Computed properties of HfMoSe2Te2 (P-3m1)

HfMoSe2Te2 was modelled from HfZrSe2Te2 (P-3m1; itself made from HfSe2 by substitution) by replacing Zr by Mo.

Method
We optimised the atoms and lattice with plane-wave r2SCAN+rVV10 in our DFT code, keeping the symmetry. For comparison we relaxed it with rVV10 (our DFT code).

Computing times, on virtual CPUs of a shared AMD EPYC server
Method | k-points | One run
r2SCAN+rVV10 (our DFT code) | 12×12×3 | 52 s on 1 CPU
rVV10 (our DFT code) | 12×12×3 | 43 s on 1 CPU
r2SCAN+rVV10 (our DFT code, second run) | 12×12×3 | 32 s on 1 CPU
SCAN+rVV10 (VASP) | 12×12×3 | not given
HSE06 (our DFT code) | 11×11×3 | 36 s on 8 CPUs
HISS (our DFT code) | 7×7×2 | 56 s on 2 CPUs
PBEsol+DMFT (w2dynamics) | 10×10×2 | not given
One run is the wall time to compute the 6-atom cell from scratch, at fixed geometry with those k-points, plus any analysis of its bands, orbitals and charges, which differs between methods. DMFT's k-points and times are for primitive cells, which can have fewer atoms, and one run covers its bands and all the iterations of its loop.

A machine-learned potential finds that this structure, once disturbed, distorts and gains at least 79 meV per atom.

Structure
The crystal is trigonal (P-3m1). Its primitive cell in extended XYZ format, in Å:
6
Lattice="1.8244 -3.1599 0 1.8244 3.1599 0 0 0 13.1403" pbc="T T T"
Se 1.824 -1.053 4.963
Se 1.824 1.053 8.177
Mo 0 0 0
Te 1.824 1.053 1.766
Te 1.824 -1.053 11.374
Hf 0 0 6.57

Hf has 6 Se at 2.65 Å.

Properties
Property | Method and value
Formation energy (eV/atom) | r2SCAN+rVV10 gives −0.815, rVV10 gives −0.635
Volume per atom (Å³) | r2SCAN+rVV10 gives 25.25, rVV10 gives 25.93
Bulk modulus (GPa) | rVV10 gives 37
Shear modulus (GPa) | rVV10 gives 25
Highest TO phonon at Γ (cm⁻¹) | r2SCAN+rVV10 gives 259, rVV10 gives 239

It has no band gap in r2SCAN+rVV10. It has none in HSE06 either. Dynamical mean-field theory (PBEsol+DMFT in w2dynamics; U = 3.2 eV and J = 0.53 eV on Mo d; a static U of 3 eV on Se p and 2 eV on Te p) describes the paramagnet at 600 K. Such results depend on U and J, and some true Mott insulators stay metals. The paramagnet is a Fermi liquid. It has a mass enhancement of 1.1 and no large unscreened d moment.

Stability
At 0 K, r2SCAN+rVV10 finds no imaginary vibration at the zone centre.